Relaxed structures: ScPd2In2

One point defect at a time was put into ScPd2In2: Pd-on-Sc antisite; In vacancy; Sc-on-In antisite. The perfect cell has 30 atoms. Its lattice was held, and the atoms relaxed.

A neutral Pd-on-Sc antisite in ScPd2In2 (P-3m1), 30-atom cell, relaxed in r2SCAN (VASP):
{"group": "P-31m", "cell": {"a": 7.945, "c": 10.971}, "sites": [["In", "6k", 0, 0.321, 0.8261], ["In", "6k", 0, 0.3381, 0.3233], ["Pd", "1a", 0, 0, 0], ["Pd", "6k", 0, 0.3319, 0.5753], ["Pd", "6k", 0, 0.3383, 0.0753], ["Sc", "1b", 0, 0, 0.5], ["Sc", "2c", "1/3", "2/3", 0], ["Sc", "2d", "1/3", "2/3", 0.5]]}

A neutral Pd-on-Sc antisite in ScPd2In2 (P-3m1), 30-atom cell, relaxed in PBEsol (VASP):
{"group": "P-31m", "cell": {"a": 7.874, "c": 10.903}, "sites": [["In", "6k", 0, 0.3207, 0.826], ["In", "6k", 0, 0.3386, 0.3231], ["Pd", "1a", 0, 0, 0], ["Pd", "6k", 0, 0.3316, 0.5747], ["Pd", "6k", 0, 0.3378, 0.0745], ["Sc", "1b", 0, 0, 0.5], ["Sc", "2c", "1/3", "2/3", 0], ["Sc", "2d", "1/3", "2/3", 0.5]]}

A neutral In vacancy in ScPd2In2 (P-3m1), 30-atom cell, relaxed in r2SCAN (VASP):
{"group": "P31m", "cell": {"a": 7.945, "c": 10.971}, "sites": [["In", "1a", 0, 0, 0.8216], ["In", "2b", "1/3", "2/3", 0.3202], ["In", "2b", "1/3", "2/3", 0.8226], ["In", "3c", 0, 0.3121, 0.1826], ["In", "3c", 0, 0.334, 0.6779], ["Pd", "1a", 0, 0, 0.0694], ["Pd", "1a", 0, 0, 0.5725], ["Pd", "2b", "1/3", "2/3", 0.0739], ["Pd", "2b", "1/3", "2/3", 0.5742], ["Pd", "3c", 0, 0.3311, 0.9267], ["Pd", "3c", 0, 0.3421, 0.4278], ["Sc", "3c", 0, 0.664, 0.003], ["Sc", "3c", 0, 0.6724, 0.4927]]}

A neutral In vacancy in ScPd2In2 (P-3m1), 30-atom cell, relaxed in PBEsol (VASP):
{"group": "P31m", "cell": {"a": 7.874, "c": 10.903}, "sites": [["In", "1a", 0, 0, 0.1795], ["In", "2b", "1/3", "2/3", 0.1772], ["In", "2b", "1/3", "2/3", 0.6796], ["In", "3c", 0, 0.6659, 0.3221], ["In", "3c", 0, 0.6891, 0.8171], ["Pd", "1a", 0, 0, 0.4291], ["Pd", "1a", 0, 0, 0.9325], ["Pd", "2b", "1/3", "2/3", 0.4262], ["Pd", "2b", "1/3", "2/3", 0.9261], ["Pd", "3c", 0, 0.6583, 0.5717], ["Pd", "3c", 0, 0.6688, 0.0726], ["Sc", "3c", 0, 0.3273, 0.5075], ["Sc", "3c", 0, 0.3363, 0.9968]]}

A neutral Sc-on-In antisite in ScPd2In2 (P-3m1), 30-atom cell, relaxed in r2SCAN (VASP):
{"group": "P31m", "cell": {"a": 7.945, "c": 10.971}, "sites": [["In", "1a", 0, 0, 0.8226], ["In", "2b", "1/3", "2/3", 0.3229], ["In", "2b", "1/3", "2/3", 0.8221], ["In", "3c", 0, 0.3286, 0.6773], ["In", "3c", 0, 0.3336, 0.1758], ["Pd", "1a", 0, 0, 0.0744], ["Pd", "1a", 0, 0, 0.5701], ["Pd", "2b", "1/3", "2/3", 0.0729], ["Pd", "2b", "1/3", "2/3", 0.5756], ["Pd", "3c", 0, 0.3203, 0.4245], ["Pd", "3c", 0, 0.3326, 0.9248], ["Sc", "1a", 0, 0, 0.3199], ["Sc", "3c", 0, 0.6608, 0.506], ["Sc", "3c", 0, 0.6681, 0.0004]]}

A neutral Sc-on-In antisite in ScPd2In2 (P-3m1), 30-atom cell, relaxed in PBEsol (VASP):
{"group": "P31m", "cell": {"a": 7.874, "c": 10.903}, "sites": [["In", "1a", 0, 0, 0.1775], ["In", "2b", "1/3", "2/3", 0.1779], ["In", "2b", "1/3", "2/3", 0.6771], ["In", "3c", 0, 0.6668, 0.824], ["In", "3c", 0, 0.6714, 0.3227], ["Pd", "1a", 0, 0, 0.4309], ["Pd", "1a", 0, 0, 0.9264], ["Pd", "2b", "1/3", "2/3", 0.4248], ["Pd", "2b", "1/3", "2/3", 0.9276], ["Pd", "3c", 0, 0.6675, 0.0746], ["Pd", "3c", 0, 0.6797, 0.575], ["Sc", "1a", 0, 0, 0.68], ["Sc", "3c", 0, 0.3321, 0.9997], ["Sc", "3c", 0, 0.3393, 0.4941]]}
